Relaxed structures: SnSi3Ge4

The Si and Sn atoms of SnSi3Ge4 were arranged in different patterns on the sites that they share. All patterns used one cell of 16 atoms with 8 of these sites, and the atoms and the lattice relaxed.

SnSi3Ge4 (I-42m), relaxed in PBE:
{"group": "I-42m", "cell": {"a": 5.747, "c": 22.919}, "sites": [["Ge", "8i", 0.2287, 0.2287, 0.3094], ["Ge", "8i", 0.2414, 0.2414, 0.5597], ["Si", "4c", 0, 0.5, 0], ["Si", "4d", 0, 0.5, 0.25], ["Si", "4e", 0, 0, 0.3775], ["Sn", "4e", 0, 0, 0.1283]]}

SnSi3Ge4 (I212121), relaxed in PBE:
{"group": "I2_12_12_1", "cell": {"a": 5.743, "b": 5.755, "c": 22.927}, "sites": [["Ge", "4a", 0.2398, 0, 0.75], ["Ge", "4b", 0.25, 0.0326, 0], ["Ge", "8d", 0.2303, 0.4912, 0.1306], ["Si", "4c", 0, 0.25, 0.0654], ["Si", "4c", 0, 0.25, 0.3077], ["Si", "4c", 0, 0.25, 0.8122], ["Sn", "4c", 0, 0.25, 0.5646]]}
